CaRuO3 (P63/mmc)

This crystal was built from BaRuO3 (P63/mmc) by replacing Ba by Ca.

VASP relaxed the cell in r2SCAN, with PBE PAW potentials (O, Ca_sv, Ru_pv), a 520 eV cutoff, Gaussian smearing of 0.1 eV. A copy was also relaxed with the machine-learned potential SevenNet-l3i5.

Computing times, on virtual CPUs of a shared Intel Xeon server
Method | k-points | One run
r2SCAN (VASP) | 6×6×2 | 3.8 min on 16 CPUs
HSE06 (VASP) | 4×4×1 | 60 min on 16 CPUs
SevenNet-l3i5 | n/a | 2 s on 1 CPU
One run is the wall time to compute the 30-atom cell from scratch, at fixed geometry with those k-points, plus any analysis of its bands, orbitals and charges, which differs between methods.

A machine-learned potential finds that this structure, once disturbed, distorts and gains at least 115 meV per atom.

data_CaRuO3
_symmetry_space_group_name_H-M 'P63/mmc'
_symmetry_Int_Tables_number 194
_cell_length_a 5.51
_cell_length_b 5.51
_cell_length_c 13.57
_cell_angle_alpha 90
_cell_angle_beta 90
_cell_angle_gamma 120
loop_
_atom_site_label
_atom_site_fract_x
_atom_site_fract_y
_atom_site_fract_z
O1 0.0057 0.5028 0.25
O2 0.3223 0.1611 0.0866
Ru1 0 0 0
Ru2 0.6667 0.3333 0.1605
Ca1 0 0 0.25
Ca2 0.3333 0.6667 0.1127

Method | Formation energy (eV/atom) | Volume per atom (Å³)
r2SCAN | −1.923 | 11.89
SevenNet-l3i5 | −1.672 | 12.26

It has no band gap in r2SCAN. PBEsol+DMFT in the program w2dynamics has no result, as it moved more charge than its fixed density allows.

A sample of this composition has been made, with a cell that fits Pnma (Jin et al., 2008).

At 0 K, SevenNet-l3i5 finds it unstable, with imaginary vibration at the zone centre (down to 234i cm⁻¹).